YTiAl (P4/nmm)

YTiAl was modelled from YHfAl (P4/nmm) by replacing Hf by Ti.

Method
Structure relaxed by r2SCAN in a DFT program. Relaxed separately: the hybrid HSE06.

Computing times, on virtual CPUs of a shared AMD EPYC server
Method | k-points | One run
r2SCAN | 10×10×5 | 46 s on 1 CPU
r2SCAN+SOC | 10×10×5 | 89 s on 1 CPU
HSE06 | 8×8×4 | 50 s on 4 CPUs
HSE12s+SOC | 8×8×4 | 3.2 min on 12 CPUs
PBEsol+DMFT (w2dynamics) | 8×8×4 | not given
One run is the wall time to compute the 6-atom cell from scratch, at fixed geometry with those k-points, plus any analysis of its bands, orbitals and charges, which differs between methods. DMFT's k-points and times are for primitive cells, which can have fewer atoms, and one run covers its bands and all the iterations of its loop.

The plasma energy is the unscreened one, from the bands' slopes on the Fermi surface, which was sampled on a fine grid of its own, and not on the k-mesh. It is not the plasmon's energy, which is shifted by transitions between bands. Among metals that have been measured, Drude fits to optical data mostly come within 10% of such values for simple and noble metals. They are up to about 40% lower for transition metals and their compounds, and lower still for strongly correlated ones. The mean over directions is a root mean square. The resistivity is only the part that phonons cause in a perfect, ordered crystal, by the Boltzmann equation with harmonic phonons and no thermal expansion. In tests, half of 74 compounds measured 1.1 to 2 times r2SCAN's value, or 1.2 to 2.1 times PBEsol's, in part from their defects. A quarter measured more, carbides often several times as much, and a few about a third less than was computed. With a mean free path under about 3 nm a real metal's resistivity begins to saturate. That is left out, and may be why PBEsol puts titanium's and vanadium's about 25% high. Vanadium's is 60% high in r2SCAN, which makes its coupling too strong. The mean over directions is the inverse of the mean conductivity, and is near a polycrystal's value. HSE06 tends to make a metal's bands too wide and its moments too large, so a GGA is often nearer to measurement.

Structure
The crystal is tetragonal (P4/nmm). Its primitive cell in fractional coordinates:
a, b, c = 4.167, 4.167, 7.862 Å; α, β, γ = 90°, 90°, 90°
Al 0.5 0 0.7626
Al 0 0.5 0.2374
Y 0.5 0 0.3398
Y 0 0.5 0.6602
Ti 0 0 0
Ti 0.5 0.5 0

Stability
At 0 K, r2SCAN finds no imaginary vibration in a supercell of 108 atoms.

Properties
Formation energy (eV/atom): r2SCAN gives −0.265, HSE06 gives −0.271
Volume per atom (Å³): r2SCAN gives 22.75, HSE06 gives 22.68
Resistivity from phonons at 300 K (mean over directions), in μΩ cm: r2SCAN gives 91.1
Drude plasma energy (mean over directions), in eV: r2SCAN gives 2.57

It has no band gap in r2SCAN, and the states at the Fermi level are mainly Ti d and Y d. It has none in HSE06 or HSE12s+SOC either. Dynamical mean-field theory (PBEsol+DMFT in w2dynamics; U = 3.7 eV and J = 0.57 eV on Ti d) describes the paramagnet at 600 K. Such results depend on U and J. The paramagnet is a Fermi liquid. It has a mass enhancement of 1.2 and no large unscreened d moment.